Relaxed structures from a DFT study of F on O's site in TiO2 (I41/amd)

They can include metastable forms and reference structures, such as a clean host or a free molecule. Learned potentials proposed many of the starting structures, and made any amorphous part.

A periodic cell (FO47Ti24, charge +1), relaxed in r2SCAN:
72
Lattice="0 0 9.58 -7.5551 7.5551 0 -9.4438 -1.8888 4.79" pbc="T T T"
Ti -3.781 2.834 1.189
Ti -7.55 6.463 1.213
O -5.671 2.826 1.602
O -9.434 6.635 1.595
O -7.556 2.802 3.187
O -3.777 2.836 3.18
O -11.324 6.607 3.175
O -7.553 6.583 3.188
Ti -5.652 -0.947 3.595
Ti -9.446 2.836 3.563
Ti -5.664 2.832 3.592
Ti -9.442 6.616 3.577
O -5.656 0.941 3.997
O -1.882 0.946 3.998
O -13.211 4.72 3.996
O -9.447 4.715 4.002
O -5.667 4.716 4
O -9.454 0.907 4.054
O -5.666 -0.947 5.575
O -13.225 2.833 5.579
O -5.686 2.833 5.582
O -9.435 2.862 5.603
O -9.448 6.628 5.576
F -9.439 -0.944 5.667
Ti -5.686 0.935 5.976
Ti -1.937 0.981 5.976
Ti -9.456 1.096 6.003
Ti -13.224 4.718 5.98
Ti -5.66 4.709 5.982
Ti -9.46 4.797 5.99
O -11.332 0.931 6.386
O -7.568 0.92 6.387
O -3.789 0.947 6.383
O -15.115 4.735 6.388
O -11.333 4.724 6.392
O -7.558 4.74 6.405
O -5.674 0.949 7.967
O -1.899 0.948 7.973
O -9.447 0.969 7.976
O -13.222 4.713 7.97
O -9.442 4.749 7.977
O -5.669 4.735 7.978
Ti -11.341 0.946 8.375
Ti -7.559 0.935 8.367
Ti -3.792 0.945 8.382
Ti -15.106 4.718 8.374
Ti -11.336 4.722 8.38
Ti -7.553 4.715 8.354
O -7.558 -0.95 8.784
O -11.33 2.835 8.789
O -7.556 2.838 8.791
O -3.787 2.832 8.786
O -11.343 6.611 8.784
O -7.557 6.646 8.844
O -11.339 0.949 10.37
O -7.562 0.927 10.366
O -3.782 0.947 10.365
O -15.112 4.72 10.369
O -11.319 4.724 10.371
O -7.559 4.694 10.393
Ti -7.507 -0.98 10.768
Ti -11.342 2.848 10.772
Ti -7.545 2.759 10.779
Ti -11.318 6.617 10.763
O -9.446 -0.944 11.189
O -5.658 -0.947 11.173
O -13.224 2.834 11.181
O -9.445 2.82 11.194
O -7.543 -0.947 12.762
O -11.33 2.818 12.767
Ti -9.446 -0.947 13.058
Ti -13.223 2.832 13.173

A periodic cell (FO95Ti48, charge +1), relaxed in r2SCAN:
144
Lattice="0 -7.5551 9.58 0 7.5551 9.58 -11.3326 -7.5551 0" pbc="T T T"
O -3.767 -2.829 0.793
Ti -7.551 -4.726 1.196
O -5.666 -4.717 1.601
O -1.881 -0.921 1.603
O -7.557 -4.719 3.183
O -3.778 -4.722 3.183
O 0.001 -0.971 3.194
O -3.774 -0.947 3.183
Ti -9.436 -8.493 3.598
Ti -9.437 -4.72 3.596
Ti -5.665 -4.72 3.59
Ti -5.666 -0.945 3.59
Ti -1.894 -0.945 3.596
O -9.448 -6.607 4
O -5.67 -6.61 3.996
O -5.665 -2.833 4
O -1.892 -2.838 3.999
O -1.882 0.942 4
O -9.444 -8.497 5.582
O -9.444 -4.718 5.583
O -5.669 -4.721 5.578
O -1.892 -4.726 5.581
O -5.665 -0.945 5.578
O -1.89 -0.948 5.582
O -1.89 2.831 5.582
Ti -9.435 -10.384 5.985
Ti -9.441 -6.606 5.986
Ti -5.681 -6.61 5.98
Ti -9.434 -2.829 5.984
Ti -5.666 -2.833 5.988
Ti -1.898 -2.837 5.984
Ti -5.651 0.944 5.98
Ti -1.891 0.94 5.985
O -7.559 -6.609 6.394
O -3.789 -6.61 6.391
O -7.555 -2.833 6.397
O -3.777 -2.833 6.397
O 0 -2.843 6.401
O -3.774 0.945 6.394
O 0 0.945 6.392
O 0 4.734 6.401
O -9.446 -10.408 7.978
O -9.447 -6.611 7.973
O -5.672 -6.611 7.973
O -1.896 -6.611 7.974
O -1.886 -2.853 7.977
O -9.446 -2.813 7.978
O -5.666 -2.833 7.978
O -5.66 0.944 7.973
O -1.886 0.944 7.973
O -1.886 4.741 7.978
Ti -7.55 -10.392 8.386
Ti -7.557 -6.613 8.386
Ti -3.794 -6.608 8.385
Ti -7.55 -2.835 8.386
Ti -3.782 -2.831 8.386
Ti 0 -2.835 8.356
Ti -7.539 0.942 8.385
Ti -3.775 0.948 8.386
Ti 0 0.945 8.361
Ti 0.001 4.725 8.356
O -7.56 -8.503 8.788
O -3.783 -8.496 8.789
O -0.001 -4.761 8.848
O -11.331 -4.712 8.787
O -7.56 -4.722 8.788
O -3.784 -4.721 8.789
O 0 -0.954 8.787
O -7.548 -0.945 8.789
O -3.771 -0.943 8.788
O -3.771 2.837 8.788
O 0 6.651 8.848
O -11.33 -10.368 10.387
O -7.566 -10.391 10.373
O -7.553 -6.613 10.369
O -3.786 -6.608 10.37
O -7.564 -2.834 10.373
O -3.768 -2.832 10.373
O -7.547 0.942 10.37
O -3.78 0.947 10.37
O 0 0.945 10.362
O -0.001 4.702 10.387
F -11.331 -14.166 10.466
Ti -7.552 -8.502 10.775
Ti -3.781 -8.495 10.775
Ti -7.552 -4.725 10.775
Ti -3.782 -4.72 10.775
Ti -0.001 -4.588 10.81
Ti -7.55 -0.946 10.775
Ti -3.78 -0.941 10.775
Ti 0 -0.907 10.785
Ti -3.78 2.836 10.775
Ti 0.001 2.797 10.785
Ti 0.001 6.477 10.809
O -9.451 -12.3 11.184
O -9.446 -8.491 11.184
O -5.666 -8.504 11.18
O -9.446 -4.727 11.184
O -5.665 -4.717 11.181
O -1.88 -4.744 11.182
O -9.451 -0.923 11.182
O -5.666 -0.948 11.181
O -1.886 -0.938 11.184
O -1.885 2.827 11.184
O -7.553 -8.499 12.763
O -11.331 -4.731 12.764
O -7.553 -4.722 12.763
O -3.774 -4.72 12.763
O 0 -4.694 12.775
O -7.557 -0.946 12.763
O -3.778 -0.943 12.763
O 0 -0.935 12.764
Ti -9.438 -8.497 13.171
Ti -9.438 -4.717 13.172
Ti -5.667 -4.721 13.171
Ti -1.896 -4.727 13.178
Ti -5.665 -0.945 13.171
Ti -1.893 -0.948 13.172
Ti -1.893 2.832 13.171
O -9.437 -10.382 13.579
O -9.434 -6.607 13.582
O -5.661 -6.611 13.576
O -9.437 -2.833 13.579
O -5.665 -2.833 13.58
O -1.893 -2.833 13.579
O -1.896 0.942 13.582
O -9.441 -8.495 15.161
O -9.441 -4.719 15.161
O -5.665 -4.721 15.158
O -5.669 -0.944 15.158
O -1.893 -0.946 15.161
Ti -9.402 -6.606 15.556
Ti -5.666 -2.833 15.567
Ti -1.898 -2.836 15.565
Ti -1.931 0.941 15.557
O -7.544 -6.61 15.971
O -7.555 -2.832 15.977
O -3.777 -2.833 15.977
O 0 0.945 15.971
O -9.437 -6.609 17.553
O -5.666 -2.833 17.558
Ti 0 0.945 17.855
Ti -3.782 -2.829 17.966
O -7.547 -4.725 18.369

A periodic cell (FO47Ti24, charge +1), relaxed in HSE06:
72
Lattice="0 0 9.58 -7.5551 7.5551 0 -9.4438 -1.8888 4.79" pbc="T T T"
Ti -3.781 2.834 1.189
Ti -7.55 6.453 1.215
O -5.672 2.828 1.614
O -9.434 6.629 1.608
O -7.557 2.801 3.174
O -3.775 2.833 3.168
O -11.324 6.606 3.164
O -7.554 6.577 3.176
Ti -5.653 -0.947 3.597
Ti -9.446 2.841 3.564
Ti -5.664 2.832 3.592
Ti -9.444 6.617 3.579
O -5.656 0.941 4.009
O -1.88 0.947 4.006
O -13.21 4.719 4.007
O -9.444 4.717 4.011
O -5.662 4.716 4.01
O -9.447 0.905 4.065
O -5.673 -0.945 5.565
O -13.228 2.834 5.567
O -5.686 2.834 5.57
O -9.441 2.857 5.591
O -9.452 6.622 5.565
F -9.444 -0.945 5.667
Ti -5.684 0.937 5.976
Ti -1.941 0.976 5.972
Ti -9.456 1.104 6.005
Ti -13.223 4.719 5.98
Ti -5.659 4.709 5.98
Ti -9.459 4.792 5.99
O -11.33 0.942 6.398
O -7.57 0.93 6.399
O -3.788 0.95 6.396
O -15.118 4.731 6.399
O -11.333 4.731 6.404
O -7.558 4.742 6.416
O -5.673 0.944 7.956
O -1.896 0.946 7.957
O -9.445 0.97 7.965
O -13.222 4.713 7.957
O -9.441 4.746 7.964
O -5.669 4.73 7.964
Ti -11.341 0.948 8.376
Ti -7.557 0.934 8.368
Ti -3.792 0.946 8.384
Ti -15.106 4.718 8.375
Ti -11.337 4.722 8.38
Ti -7.553 4.709 8.352
O -7.554 -0.951 8.794
O -11.33 2.835 8.8
O -7.551 2.836 8.801
O -3.783 2.833 8.798
O -11.338 6.611 8.798
O -7.551 6.646 8.856
O -11.344 0.946 10.358
O -7.562 0.933 10.355
O -3.782 0.946 10.354
O -15.113 4.724 10.357
O -11.324 4.723 10.36
O -7.562 4.699 10.379
Ti -7.505 -0.976 10.764
Ti -11.344 2.847 10.771
Ti -7.544 2.763 10.778
Ti -11.32 6.617 10.765
O -9.447 -0.942 11.207
O -5.661 -0.945 11.186
O -13.225 2.837 11.192
O -9.446 2.822 11.207
O -7.547 -0.953 12.747
O -11.329 2.817 12.754
Ti -9.446 -0.947 13.059
Ti -13.222 2.832 13.172

A periodic cell (FO47Ti24, net moment 1 μB), relaxed in HSE06:
72
Lattice="0 0 9.58 -7.5551 7.5551 0 -9.4438 -1.8888 4.79" pbc="T T T"
Ti -3.784 2.838 1.19
Ti -7.554 6.454 1.218
O -5.674 2.831 1.613
O -9.434 6.628 1.607
O -7.559 2.801 3.175
O -3.784 2.835 3.168
O -11.327 6.607 3.163
O -7.562 6.583 3.178
Ti -5.65 -0.949 3.597
Ti -9.442 2.841 3.563
Ti -5.655 2.83 3.595
Ti -9.438 6.618 3.585
O -5.661 0.938 4.005
O -1.89 0.944 4
O -13.208 4.719 4.005
O -9.447 4.712 4.006
O -5.673 4.713 4.006
O -9.443 0.903 4.066
O -5.672 -0.951 5.564
O -13.23 2.833 5.569
O -5.676 2.83 5.571
O -9.439 2.854 5.59
O -9.443 6.618 5.564
F -9.45 -0.944 5.673
Ti -5.684 0.945 5.981
Ti -1.945 0.972 5.971
Ti -9.455 1.101 6.011
Ti -13.222 4.726 5.984
Ti -5.667 4.714 5.982
Ti -9.461 4.787 5.993
O -11.336 0.948 6.397
O -7.576 0.93 6.396
O -3.787 0.943 6.394
O -15.126 4.732 6.399
O -11.338 4.731 6.401
O -7.555 4.736 6.414
O -5.675 0.945 7.958
O -1.889 0.947 7.958
O -9.455 0.968 7.968
O -13.231 4.721 7.958
O -9.442 4.75 7.966
O -5.664 4.732 7.968
Ti -7.552 4.709 8.35
Ti -11.331 0.948 8.383
Ti -7.549 0.934 8.366
Ti -3.788 0.941 8.379
Ti -15.096 4.716 8.381
Ti -11.33 4.721 8.38
O -7.567 -0.95 8.794
O -11.339 2.838 8.797
O -7.561 2.841 8.799
O -3.786 2.837 8.797
O -11.344 6.616 8.795
O -7.55 6.654 8.858
O -11.333 0.948 10.359
O -7.552 0.936 10.358
O -3.778 0.95 10.356
O -15.1 4.722 10.36
O -11.317 4.726 10.363
O -7.561 4.701 10.382
Ti -7.512 -0.972 10.759
Ti -11.352 2.843 10.769
Ti -7.551 2.766 10.775
Ti -11.327 6.616 10.761
O -9.434 -0.95 11.202
O -5.655 -0.948 11.184
O -13.215 2.83 11.192
O -9.437 2.818 11.205
O -7.542 -0.953 12.747
O -11.325 2.813 12.755
Ti -9.445 -0.947 13.053
Ti -13.221 2.827 13.172

A periodic cell (FO47Ti24, charge +1), relaxed in DD-RSH-CAM:
72
Lattice="0 0 9.58 -7.5551 7.5551 0 -9.4438 -1.8888 4.79" pbc="T T T"
Ti -3.782 2.834 1.189
Ti -7.551 6.454 1.217
O -5.672 2.826 1.623
O -9.434 6.623 1.618
O -7.557 2.803 3.164
O -3.775 2.833 3.158
O -11.325 6.607 3.154
O -7.554 6.576 3.167
Ti -5.653 -0.948 3.596
Ti -9.446 2.843 3.566
Ti -5.663 2.832 3.592
Ti -9.445 6.617 3.581
O -5.659 0.941 4.019
O -1.883 0.947 4.014
O -13.213 4.719 4.017
O -9.445 4.717 4.02
O -5.662 4.716 4.02
O -9.447 0.903 4.075
O -5.675 -0.944 5.555
O -13.227 2.834 5.557
O -5.684 2.835 5.56
O -9.443 2.853 5.58
O -9.453 6.617 5.557
F -9.443 -0.945 5.655
Ti -5.683 0.939 5.976
Ti -1.942 0.972 5.969
Ti -9.455 1.103 6.007
Ti -13.223 4.72 5.98
Ti -5.659 4.712 5.979
Ti -9.46 4.785 5.989
O -11.328 0.946 6.408
O -7.57 0.935 6.409
O -3.788 0.949 6.406
O -15.12 4.725 6.409
O -11.333 4.732 6.414
O -7.558 4.741 6.426
O -5.672 0.944 7.945
O -1.894 0.946 7.945
O -13.222 4.715 7.946
O -9.444 0.973 7.956
O -9.441 4.746 7.954
O -5.669 4.729 7.954
Ti -11.341 0.948 8.378
Ti -7.555 0.934 8.37
Ti -3.791 0.946 8.384
Ti -15.105 4.717 8.377
Ti -11.336 4.722 8.381
Ti -7.553 4.707 8.354
O -7.554 -0.951 8.802
O -11.332 2.835 8.81
O -7.551 2.835 8.81
O -3.782 2.832 8.808
O -11.337 6.611 8.808
O -7.551 6.649 8.866
O -11.344 0.943 10.348
O -7.558 0.938 10.346
O -3.777 0.945 10.344
O -15.11 4.727 10.348
O -11.324 4.722 10.35
O -7.56 4.704 10.368
Ti -7.505 -0.971 10.761
Ti -11.345 2.845 10.771
Ti -7.544 2.77 10.778
Ti -11.323 6.615 10.765
O -9.447 -0.943 11.218
O -5.663 -0.946 11.196
O -13.225 2.836 11.202
O -9.446 2.821 11.218
O -7.549 -0.952 12.734
O -11.328 2.819 12.744
Ti -9.446 -0.947 13.061
Ti -13.221 2.832 13.172

A periodic cell (FO47Ti24, net moment 1 μB), relaxed in DD-RSH-CAM:
72
Lattice="0 0 9.58 -7.5551 7.5551 0 -9.4438 -1.8888 4.79" pbc="T T T"
Ti -3.782 2.837 1.191
Ti -7.553 6.455 1.218
O -5.672 2.829 1.622
O -9.433 6.617 1.615
O -7.559 2.804 3.167
O -3.785 2.832 3.159
O -11.329 6.606 3.157
O -7.563 6.577 3.17
Ti -5.653 -0.949 3.598
Ti -9.443 2.84 3.559
Ti -5.655 2.83 3.595
Ti -9.44 6.615 3.583
O -5.656 0.939 4.016
O -1.887 0.942 4.008
O -13.206 4.719 4.016
O -9.445 4.707 4.014
O -5.666 4.716 4.016
O -9.442 0.899 4.074
O -5.677 -0.952 5.556
O -13.231 2.833 5.559
O -5.675 2.83 5.561
O -9.446 2.852 5.578
O -9.451 6.616 5.551
F -9.452 -0.944 5.666
Ti -5.681 0.948 5.982
Ti -1.945 0.968 5.973
Ti -9.454 1.1 6.011
Ti -13.223 4.726 5.984
Ti -5.666 4.715 5.983
Ti -9.461 4.787 5.993
O -7.577 0.946 6.408
O -3.788 0.946 6.405
O -11.335 0.956 6.405
O -15.128 4.725 6.408
O -11.34 4.735 6.412
O -7.554 4.738 6.421
O -1.889 0.943 7.949
O -13.233 4.723 7.949
O -5.675 0.943 7.951
O -9.456 0.973 7.959
O -9.444 4.744 7.957
O -5.664 4.726 7.958
Ti -7.552 4.71 8.347
Ti -11.331 0.949 8.381
Ti -7.548 0.937 8.367
Ti -3.787 0.941 8.38
Ti -15.097 4.717 8.378
Ti -11.331 4.721 8.381
O -7.562 -0.947 8.805
O -11.338 2.837 8.805
O -7.556 2.847 8.81
O -3.784 2.837 8.807
O -11.342 6.616 8.807
O -7.549 6.658 8.865
O -11.342 0.948 10.344
O -7.55 0.937 10.347
O -3.778 0.948 10.348
O -15.1 4.723 10.347
O -11.326 4.726 10.351
O -7.562 4.701 10.37
Ti -7.512 -0.972 10.764
Ti -11.354 2.84 10.769
Ti -7.549 2.766 10.78
Ti -11.327 6.614 10.765
O -9.432 -0.948 11.211
O -5.654 -0.946 11.193
O -13.215 2.832 11.202
O -9.437 2.818 11.21
O -7.541 -0.954 12.738
O -11.324 2.815 12.745
Ti -9.444 -0.946 13.053
Ti -13.221 2.828 13.172
